Relaxed structures: SnGe

A uniaxial stress strained SnGe along [100]. Positive strain is tensile. Indices refer to the conventional cell of the ordered crystal (Pmma). On the cubic axes of the simpler crystal in which Ge and Sn aren't told apart, [100] is of the type <110>. The atoms and the rest of the lattice relaxed, so that the only stress is the imposed one.

SnGe (Pmma), relaxed in LAK (VASP):
{"group": "Pmma", "cell": {"a": 4.41, "b": 4.434, "c": 6.308}, "sites": [["Ge", "2e", 0.25, 0, 0.61], ["Sn", "2f", 0.25, 0.5, 0.8577]]}

SnGe (Pmma), -1.6% uniaxial strain along [100], relaxed in PBEsol (VASP):
{"group": "Pmma", "cell": {"a": 4.233, "b": 4.338, "c": 6.195}, "sites": [["Ge", "2e", 0.25, 0, 0.6103], ["Sn", "2f", 0.25, 0.5, 0.8551]]}

SnGe (Pmma), -1.6% uniaxial strain along [100], relaxed in LAK (VASP):
{"group": "Pmma", "cell": {"a": 4.339, "b": 4.437, "c": 6.345}, "sites": [["Ge", "2e", 0.25, 0, 0.6108], ["Sn", "2f", 0.25, 0.5, 0.8564]]}

SnGe (Pmma), -0.8% uniaxial strain along [100], relaxed in PBEsol (VASP):
{"group": "Pmma", "cell": {"a": 4.267, "b": 4.328, "c": 6.174}, "sites": [["Ge", "2e", 0.25, 0, 0.6095], ["Sn", "2f", 0.25, 0.5, 0.8562]]}

SnGe (Pmma), -0.8% uniaxial strain along [100], relaxed in LAK (VASP):
{"group": "Pmma", "cell": {"a": 4.374, "b": 4.436, "c": 6.326}, "sites": [["Ge", "2e", 0.25, 0, 0.6104], ["Sn", "2f", 0.25, 0.5, 0.857]]}

SnGe (Pmma), +0.8% uniaxial strain along [100], relaxed in PBEsol (VASP):
{"group": "Pmma", "cell": {"a": 4.336, "b": 4.321, "c": 6.131}, "sites": [["Ge", "2e", 0.25, 0, 0.6082], ["Sn", "2f", 0.25, 0.5, 0.8579]]}

SnGe (Pmma), +0.8% uniaxial strain along [100], relaxed in LAK (VASP):
{"group": "Pmma", "cell": {"a": 4.444, "b": 4.433, "c": 6.291}, "sites": [["Ge", "2e", 0.25, 0, 0.6096], ["Sn", "2f", 0.25, 0.5, 0.8584]]}

SnGe (Pmma), +1.6% uniaxial strain along [100], relaxed in PBEsol (VASP):
{"group": "Pmma", "cell": {"a": 4.37, "b": 4.319, "c": 6.108}, "sites": [["Ge", "2e", 0.25, 0, 0.6076], ["Sn", "2f", 0.25, 0.5, 0.8586]]}

SnGe (Pmma), +1.6% uniaxial strain along [100], relaxed in LAK (VASP):
{"group": "Pmma", "cell": {"a": 4.48, "b": 4.433, "c": 6.273}, "sites": [["Ge", "2e", 0.25, 0, 0.6092], ["Sn", "2f", 0.25, 0.5, 0.859]]}

SnGe (Pmma), +1.6% uniaxial strain along [100], other dimensions held, relaxed in PBEsol (VASP):
{"group": "Pmma", "cell": {"a": 4.37, "b": 4.323, "c": 6.153}, "sites": [["Ge", "2e", 0.25, 0, 0.6078], ["Sn", "2f", 0.25, 0.5, 0.8586]]}

SnGe (Pmma), +1.6% uniaxial strain along [100], other dimensions held, relaxed in LAK (VASP):
{"group": "Pmma", "cell": {"a": 4.48, "b": 4.434, "c": 6.309}, "sites": [["Ge", "2e", 0.25, 0, 0.6093], ["Sn", "2f", 0.25, 0.5, 0.859]]}
